Hexagonal Ti3ZnAl3Si2 from first principles

Ti3ZnAl3Si2 was derived from Sc3ZnAl3Si2 (P-62m) by replacing Sc by Ti.

How was it computed?
The geometry is from r2SCAN (our DFT code, 500 eV cutoff) under symmetry constraints. Single-point runs followed with the hybrid HSE06 (our DFT code). Values from PBEsol (our DFT code) and the machine-learned potential PET-OMat-S follow a separate relaxation.

Computing times, on virtual CPUs of a shared AMD EPYC server
Method | k-points | One run
r2SCAN (our DFT code) | 6×6×8 | 40 s on 1 CPU
PBEsol (our DFT code) | 6×6×8 | 26 s on 1 CPU
TPSS (VASP) | 6×6×8 | not given
mTASK (VASP) | 6×6×8 | not given
HSE06 (our DFT code) | 6×6×8 | 68 s on 4 CPUs
PET-OMat-S | n/a | under 1 s on 1 CPU
PBEsol+DMFT (w2dynamics) | 12×8×8 | not given
One run is the wall time to compute the 9-atom cell from scratch, at fixed geometry with those k-points, plus any analysis of its bands, orbitals and charges, which differs between methods. DMFT's k-points and times are for primitive cells, which can have fewer atoms, and one run covers its bands and all the iterations of its loop.

HSE06 tends to make a metal's bands too wide and its moments too large, so a GGA is often nearer to measurement. The density of states is a broadened average over interpolated bands, and can be 20% or more from the value at the Fermi level itself.

Where are the atoms?
{"space_group": "P-62m (No. 189)", "abc_angstrom": [6.624, 6.624, 3.543], "angles": [90, 90, 120], "sites": [["Al", "3g", 0, 0.737, 0.5], ["Si", "2d", 0.3333, 0.6667, 0.5], ["Ti", "3f", 0, 0.3991, 0], ["Zn", "1a", 0, 0, 0]]}

What does the calculation predict?
Property | Method and value
Formation energy (eV/atom) | r2SCAN gives −0.438, PBEsol gives −0.451, PET-OMat-S gives −0.412
Volume per atom (Å³) | r2SCAN gives 14.96, PBEsol gives 14.78, PET-OMat-S gives 15.30
Bulk modulus (GPa) | PBEsol gives 129, PET-OMat-S gives 119
Density of states at E_F (states/eV per atom) | r2SCAN gives 0.63, HSE06 gives 0.51, PBEsol gives 0.63
Shear modulus (GPa) | PBEsol gives 67, PET-OMat-S gives 51
Debye temperature from elasticity (K) | PBEsol gives 533, PET-OMat-S gives 468
Highest phonon at Γ (cm⁻¹) | PBEsol gives 419, PET-OMat-S gives 407

It has no band gap in r2SCAN, and the states at the Fermi level are mainly Ti d. It has none in HSE06 either. Dynamical mean-field theory (PBEsol+DMFT in w2dynamics; U = 3.7 eV and J = 0.57 eV on Ti d) describes the paramagnet at 600 K. Such results depend on U and J. The paramagnet is a Fermi liquid. It has a mass enhancement of 1.2 and no large unscreened d moment.

What is known of its stability?
At 0 K, r2SCAN finds no imaginary vibration in a supercell of 108 atoms.